Relaxed structures: Cs2GeP2

One point defect at a time was put into Cs2GeP2: P vacancy; Cs interstitial; O interstitial. The perfect cell has 30 atoms. Its lattice was held, and the atoms relaxed.

Cs2GeP2 (Ibam), relaxed in r2SCAN:
{"group": "Ibam", "cell": {"a": 7.539, "b": 14.37, "c": 6.402}, "sites": [["Cs", "8j", 0.1667, 0.353, 0], ["Ge", "4a", 0, 0, 0.25], ["P", "8j", 0.1558, 0.0894, 0]]}

Cs2GeP2 (Ibam), relaxed in PBEsol:
{"group": "Ibam", "cell": {"a": 7.393, "b": 14.149, "c": 6.351}, "sites": [["Cs", "8j", 0.1683, 0.1462, 0.5], ["Ge", "4b", 0, 0.5, 0.25], ["P", "8j", 0.1592, 0.4085, 0.5]]}

A neutral P vacancy in Cs2GeP2 (Ibam), 30-atom cell, spin-polarized, relaxed in r2SCAN:
29
Lattice="3.7693 7.1849 -3.2009 -3.7693 7.1849 3.2009 7.5386 0 12.8037" pbc="T T T"
Ge 3.776 7.052 -1.687
P 2.679 5.91 0.028
Cs 1.301 9.187 0.002
Ge 3.96 7.372 1.558
Cs 1.349 5.145 3.144
P -2.616 5.761 3.113
Cs -1.256 9.27 3.143
P 2.514 8.466 3.234
Cs 2.463 12.268 3.247
P 4.909 5.903 3.265
Ge 3.723 7.207 4.809
Cs 6.24 5.109 6.41
P 2.518 5.943 6.432
P 4.901 8.493 6.433
Cs 1.327 9.378 6.435
Cs 4.981 12.286 6.43
Cs 2.495 2.149 6.545
Ge 3.731 7.197 8.019
Cs 5.032 2.112 9.614
Cs 8.762 5.015 9.552
P 4.921 5.9 9.599
P 10.115 8.404 9.579
P 2.589 8.496 9.634
Cs 6.285 9.298 9.604
P 6.349 13.088 9.59
Ge 3.767 7.186 11.202
Cs 6.296 5.044 12.741
P 4.98 8.439 12.802
Ge 3.788 7.155 14.379

A neutral P vacancy in Cs2GeP2 (Ibam), 30-atom cell, spin-polarized, relaxed in PBEsol:
29
Lattice="3.6965 7.0744 -3.1754 -3.6965 7.0744 3.1754 7.393 0 12.7016" pbc="T T T"
Ge 3.74 7.006 -1.593
P 2.549 5.761 0.025
Cs 1.27 9.045 -0.014
Ge 3.838 7.193 1.512
Cs 1.3 5.078 3.12
P -2.529 5.68 3.129
Cs -1.239 9.134 3.092
P 4.845 5.768 3.213
P 2.456 8.359 3.178
Cs 2.4 12.063 3.203
Ge 3.668 7.094 4.748
Cs 6.124 5.035 6.368
P 2.46 5.819 6.356
P 4.84 8.387 6.366
Cs 1.322 9.212 6.366
Cs 4.907 12.105 6.376
Cs 2.435 2.09 6.473
Ge 3.666 7.082 7.946
Cs 4.958 2.077 9.546
Cs 8.627 4.98 9.511
P 4.852 5.784 9.522
P 9.899 8.321 9.53
P 2.511 8.385 9.546
Cs 6.149 9.147 9.528
P 6.207 12.866 9.531
Ge 3.693 7.078 11.119
Cs 6.152 4.979 12.655
P 4.901 8.349 12.703
Ge 3.718 7.062 14.297

A neutral Cs interstitial in Cs2GeP2 (Ibam), 30-atom cell, relaxed in r2SCAN:
{"group": "C2", "cell": {"a": 9.89, "b": 14.37, "c": 14.858, "beta": 99.85}, "sites": [["Cs", "2b", 0, 0.7502, 0.5], ["Cs", "4c", 0.0191, 0.3964, 0.132], ["Cs", "4c", 0.065, 0.5774, 0.6778], ["Cs", "4c", 0.1307, 0.8952, 0.1983], ["Cs", "4c", 0.1473, 0.1021, 0.6973], ["Cs", "4c", 0.195, 0.1021, 0.9701], ["Cs", "4c", 0.2476, 0.4246, 0.5053], ["Ge", "2a", 0, 0.7534, 0], ["Ge", "2b", 0, 0.246, 0.5], ["Ge", "4c", 0.1551, 0.249, 0.3272], ["Ge", "4c", 0.1753, 0.7528, 0.8394], ["P", "4c", 0.0158, 0.6626, 0.1332], ["P", "4c", 0.0376, 0.3337, 0.6434], ["P", "4c", 0.1334, 0.1635, 0.1896], ["P", "4c", 0.1602, 0.8418, 0.7035], ["P", "4c", 0.1844, 0.1565, 0.4608], ["P", "4c", 0.19, 0.8424, 0.9735]]}

A neutral Cs interstitial in Cs2GeP2 (Ibam), 30-atom cell, relaxed in PBEsol:
{"group": "C2", "cell": {"a": 9.746, "b": 14.149, "c": 14.697, "beta": 100.46}, "sites": [["Cs", "2b", 0, 0.7499, 0.5], ["Cs", "4c", 0.0209, 0.396, 0.1326], ["Cs", "4c", 0.0672, 0.5784, 0.6781], ["Cs", "4c", 0.1288, 0.8945, 0.1971], ["Cs", "4c", 0.1461, 0.1026, 0.6967], ["Cs", "4c", 0.1962, 0.1028, 0.9707], ["Cs", "4c", 0.2475, 0.4235, 0.506], ["Ge", "2a", 0, 0.753, 0], ["Ge", "2b", 0, 0.2463, 0.5], ["Ge", "4c", 0.1559, 0.2492, 0.3274], ["Ge", "4c", 0.1752, 0.7527, 0.8392], ["P", "4c", 0.0185, 0.6602, 0.1346], ["P", "4c", 0.0393, 0.3354, 0.6436], ["P", "4c", 0.1304, 0.1618, 0.1886], ["P", "4c", 0.1572, 0.8439, 0.7017], ["P", "4c", 0.1864, 0.1553, 0.4625], ["P", "4c", 0.1925, 0.844, 0.9749]]}

A neutral O interstitial in Cs2GeP2 (Ibam), 30-atom cell, relaxed in r2SCAN:
31
Lattice="3.7693 7.1849 -3.2009 -3.7693 7.1849 3.2009 7.5386 0 12.8037" pbc="T T T"
Ge 3.827 7.093 -1.566
P 2.638 5.799 0.017
Cs 1.286 9.209 -0.007
Ge 3.781 7.105 1.622
P 1.206 1.199 3.249
Cs 1.228 4.968 3.201
P -2.528 5.81 3.241
P 4.95 5.823 3.243
P 2.552 8.365 3.196
Cs -1.199 9.208 3.23
Cs 2.545 12.152 3.283
Ge 3.692 7.069 4.779
Cs 6.408 5.427 6.414
P 4.62 8.575 6.421
O 6.189 8.828 6.427
Cs 2.545 2.061 6.545
P 2.489 5.912 6.453
Cs 1.113 9.285 6.499
Cs 5.189 12.06 6.495
Ge 3.717 7.102 8.093
Cs 6.361 9.248 9.543
Cs 5.24 2.185 9.643
Cs 8.878 4.976 9.612
P 5.007 5.88 9.622
P 10.207 8.383 9.635
P 6.452 13.023 9.639
P 2.609 8.424 9.682
Ge 3.839 7.15 11.251
Cs 6.34 4.986 12.817
P 5.068 8.376 12.845
Ge 3.856 7.107 14.442

A neutral O interstitial in Cs2GeP2 (Ibam), 30-atom cell, relaxed in PBEsol:
31
Lattice="3.6965 7.0744 -3.1754 -3.6965 7.0744 3.1754 7.393 0 12.7016" pbc="T T T"
Ge 3.752 6.981 -1.554
P 2.56 5.678 0.015
Cs 1.277 9.053 -0.004
Ge 3.71 6.991 1.608
P 1.208 1.205 3.221
Cs 1.219 4.893 3.164
P -2.457 5.689 3.213
P 4.886 5.698 3.212
P 2.481 8.261 3.169
Cs -1.192 9.058 3.201
Cs 2.481 11.97 3.251
Ge 3.621 6.948 4.737
Cs 6.256 5.338 6.365
P 2.413 5.789 6.403
P 4.525 8.469 6.369
O 6.094 8.755 6.378
Cs 1.091 9.124 6.449
Cs 2.482 2.017 6.492
Cs 5.095 11.888 6.454
Ge 3.644 6.985 8.033
Cs 8.716 4.914 9.534
Cs 6.231 9.099 9.473
Cs 5.172 2.153 9.566
P 4.943 5.764 9.551
P 2.539 8.327 9.605
P 9.985 8.284 9.56
P 6.297 12.799 9.561
Ge 3.767 7.042 11.163
Cs 6.205 4.919 12.719
P 5.003 8.271 12.746
Ge 3.78 6.998 14.327
